BaSrCu2O8 (P1)

BaSrCu2O8 was derived from BaCuO4 (P-1) by replacing 50% of the Ba by Sr in an ordered pattern.

HSE06: hybrid DFT (VASP), gave the structure
r2SCAN: meta-GGA DFT (VASP), relaxed for itself
LDA+U: local-orbital DFT (SIESTA; U = 5.5 eV on Cu 3d), at the HSE06 geometry

Computing times, on virtual CPUs of a shared Intel Xeon server
Method | k-points | One run
HSE06 (VASP) | 4×3×3 | not given
r2SCAN (VASP) | 6×5×5 | not given
LDA+U (SIESTA) | 6×5×5 | 66 s on 4 CPUs
SCAN (GPAW) | 6×5×5 | not given
r2SCANh (VASP) | 3×3×3 | not given
One run is the wall time to compute the 12-atom cell from scratch, at fixed geometry with those k-points, plus any analysis of its bands, orbitals and charges, which differs between methods. Semilocal runs correct the energies, forces and stresses of HSE06 (VASP) for a coarse k-mesh, and a single run's time leaves them out.

The HSE06 k-mesh is coarse, which can put its gap about 0.05 eV off.

Triclinic, P1 (No. 1), with a = 4.625 Å, b = 5.880 Å, c = 6.300 Å, α = 77.6°, β = 89.2°, γ = 87.3°
O (0.086, 0.694, 0.507), (0.942, 0.304, 0.474), (0.251, 0.115, 0.819), (0.733, 0.895, 0.208), (0.309, 0.602, 0.092), (0.689, 0.401, 0.907), (0.482, 0.528, 0.798), (0.513, 0.470, 0.200)
Cu (0.188, 0.399, 0.659), (0.819, 0.601, 0.338)
Sr (0.227, 0.062, 0.222)
Ba (0.762, 0.932, 0.776)

Ba has 6 O at 2.59 to 2.80 Å; Sr has 6 O at 2.49 to 2.77 Å; Cu has 4 O at 1.77 to 1.94 Å.

At 0 K, the machine-learned potential SevenNet-0 finds no imaginary vibration in a supercell of 24 atoms. Its HSE06 energy of mixing from BaCuO4 and SrCuO4 in the P-1 structure is +6 meV/atom.

Band gap (eV): HSE06 gives 2.36, r2SCAN gives 0.85, LDA+U gives 0.96
Formation energy (eV/atom): HSE06 gives −1.065, r2SCAN gives −1.299
Volume per atom (Å³): HSE06 gives 13.93, r2SCAN gives 13.74
Harmonic-mean electron mass (m_e): LDA+U gives 2.318

In HSE06 the gap is indirect; the valence edge is mainly O p.